Relaxed structures: ZrPd4AuZn2

Hydrostatic pressure was applied to ZrPd4AuZn2. The atoms and the lattice relaxed at each pressure.

ZrPd4AuZn2 (R-3m), at 2.5 GPa, relaxed in PBE:
{"group": "R-3m", "cell": {"a": 4.482, "c": 21.966}, "sites": [["Au", "3a", 0, 0, 0], ["Pd", "6c", 0, 0, 0.1256], ["Pd", "6c", 0, 0, 0.3789], ["Zn", "6c", 0, 0, 0.2517], ["Zr", "3b", 0, 0, 0.5]]}

ZrPd4AuZn2 (R-3m), at 5 GPa, relaxed in PBE:
{"group": "R-3m", "cell": {"a": 4.459, "c": 21.845}, "sites": [["Au", "3a", 0, 0, 0], ["Pd", "6c", 0, 0, 0.1255], ["Pd", "6c", 0, 0, 0.3786], ["Zn", "6c", 0, 0, 0.2517], ["Zr", "3b", 0, 0, 0.5]]}

ZrPd4AuZn2 (R-3m), at 10 GPa, relaxed in PBE:
{"group": "R-3m", "cell": {"a": 4.417, "c": 21.636}, "sites": [["Au", "3a", 0, 0, 0], ["Pd", "6c", 0, 0, 0.1254], ["Pd", "6c", 0, 0, 0.3783], ["Zn", "6c", 0, 0, 0.2518], ["Zr", "3b", 0, 0, 0.5]]}
